Relaxed structures: Al2NP

In Al2NP, every Al atom was replaced by B, Ga or In. Each began in the structure of Al2NP, and the atoms and the lattice relaxed within its symmetry.

Al2NP (P-6m2), unstable to distortion according to a learned potential, relaxed in rVV10:
{"group": "P-6m2", "cell": {"a": 3.657, "c": 6.087}, "sites": [["Al", "1c", "1/3", "2/3", 0], ["Al", "1f", "2/3", "1/3", 0.5], ["N", "1b", 0, 0, 0.5], ["P", "1e", "2/3", "1/3", 0]]}

B2NP (P-6m2), unstable to distortion according to a learned potential, relaxed in rVV10:
{"group": "P-6m2", "cell": {"a": 2.931, "c": 6.845}, "sites": [["B", "1c", "1/3", "2/3", 0], ["B", "1f", "2/3", "1/3", 0.5], ["N", "1b", 0, 0, 0.5], ["P", "1e", "2/3", "1/3", 0]]}

Ga2NP (P-6m2), unstable to distortion according to a learned potential, relaxed in rVV10 (doubtful):
{"group": "P-6m2", "cell": {"a": 3.68, "c": 6.462}, "sites": [["Ga", "1c", "1/3", "2/3", 0], ["Ga", "1f", "2/3", "1/3", 0.5], ["N", "1b", 0, 0, 0.5], ["P", "1e", "2/3", "1/3", 0]]}

In2NP (P-6m2), unstable to distortion according to a learned potential, relaxed in rVV10:
{"group": "P-6m2", "cell": {"a": 4.072, "c": 6.249}, "sites": [["In", "1c", "1/3", "2/3", 0], ["In", "1f", "2/3", "1/3", 0.5], ["N", "1b", 0, 0, 0.5], ["P", "1e", "2/3", "1/3", 0]]}

Ga2NP (P-6m2), held on the lattice of Al2NP, relaxed in rVV10:
{"group": "P-6m2", "cell": {"a": 3.657, "c": 6.087}, "sites": [["Ga", "1c", "1/3", "2/3", 0], ["Ga", "1f", "2/3", "1/3", 0.5], ["N", "1b", 0, 0, 0.5], ["P", "1e", "2/3", "1/3", 0]]}
